Trigonal In5AlSb6 from first principles

In5AlSb6 was modelled from In5AlN6 (R3; itself made from InN by substitution) by replacing N by Sb.

How was it computed?
r2SCAN: meta-GGA DFT (our DFT code), gave the structure
HSE06: hybrid DFT (VASP), at the r2SCAN geometry
PBEsol: plane-wave DFT (our DFT code), relaxed for itself

Computing times, on virtual CPUs of a shared Intel Xeon server
Method | k-points | One run
r2SCAN (our DFT code) | 5×5×5 | 3 min on 4 CPUs
PBEsol (our DFT code) | 5×5×5 | 4.5 min on 2 CPUs
r2SCAN+D3(BJ) (VASP) | 5×5×5 | not given
MS-B86bl (VASP) | 5×5×5 | not given
HSE06 (VASP) | 3×3×3 | not given
PBE0 (our DFT code) | 3×3×3 | 3 min on 4 CPUs
One run is the wall time to compute the 12-atom cell from scratch, at fixed geometry with those k-points, plus any analysis of its bands, orbitals and charges, which differs between methods. Semilocal runs correct the energies, forces and stresses of PBE0 (our DFT code) for a coarse k-mesh, and a single run's time leaves them out.

Spin-orbit coupling is left out of the properties listed below, though the crystal holds Sb.

Where are the atoms?
{"space_group": "R3 (No. 146, hexagonal axes)", "abc_angstrom": [7.923, 7.923, 22.607], "angles": [90, 90, 120], "sites": [["Sb", "3a", 0, 0, 0.7049], ["Sb", "9b", 0.3211, 0.318, 0.2063], ["Sb", "3a", 0, 0, 0.0459], ["Sb", "3a", 0, 0, 0.3764], ["Al", "3a", 0, 0, 0.1658], ["In", "3a", 0, 0, 0.8303], ["In", "9b", 0.3338, 0.3291, 0.3321], ["In", "3a", 0, 0, 0.5016]]}

What does the calculation predict?
Band gap (eV): r2SCAN gives 0.35, HSE06 gives 0.56, PBEsol gives 0.00
Formation energy (eV/atom): r2SCAN gives −0.237, PBEsol gives −0.071
Volume per atom (Å³): r2SCAN gives 34.14, PBEsol gives 33.61
Bulk modulus (GPa): PBEsol gives 44

In r2SCAN the valence edge is mainly Sb p; the conduction edge is mainly In s and Sb s. PBE0 typically makes a semiconductor's gap 0.5 eV too wide. The hybrid PBE0 in our DFT code disagrees on the band gap, giving 1.19 eV.

What is known of its stability?
At 0 K, r2SCAN finds no imaginary vibration at the zone centre.